VAsI (P3m1)

The starting structure is that of VTe2 (P-3m1), with Te replaced by equal parts of As and I in one ordered arrangement.

How was it computed?
VASP relaxed the cell in rev-vdW-DF2, with PBE PAW potentials (V_sv, As, I), a 500 eV cutoff, Gaussian smearing of 0.1 eV. That geometry also served for SCAN (GPAW).

Computing times, on virtual CPUs of a shared server
Method | k-points | One run
rev-vdW-DF2 (VASP) | 11×11×6 | not given
SCAN (GPAW) | 11×11×6 | 2 min on 4 CPUs
One run is the wall time to compute the 3-atom cell from scratch, at fixed geometry with those k-points, plus any analysis of its bands, orbitals and charges, which differs between methods.

The density of states is a broadened average over interpolated bands, and can be 20% or more from the value at the Fermi level itself. The formation energy's elemental references include the I2 molecule. The Fermi velocity is from interpolated bands, which at times puts it 10 to 20% too low. Bulk VAsI was computed with parallel spins. At its relaxed geometry under PBE+D3(BJ), the lower of two antiparallel starts ends about 35 meV per magnetic atom higher, and no other order was tried.

Where are the atoms?
{"space_group": "P3m1 (No. 156)", "abc_angstrom": [3.655, 3.655, 6.098], "angles": [90, 90, 120], "sites": [["V", "1a", 0, 0, 0.9666], ["As", "1c", 0.6667, 0.3333, 0.7608], ["I", "1b", 0.3333, 0.6667, 0.2726]]}

What does the calculation predict?
Property | rev-vdW-DF2 | SCAN
Formation energy (eV/atom) | −0.237 | n/a
Spin moment per atom (μB) | 0.33 | 0.34
Volume per atom (Å³) | 23.52 | n/a
Density of states at E_F (states/eV per atom) | 1.13 | 0.88
Mean Fermi velocity (10⁵ m/s) | 1.0 | 1.3

It has no band gap in rev-vdW-DF2, and the states at the Fermi level are mainly V d.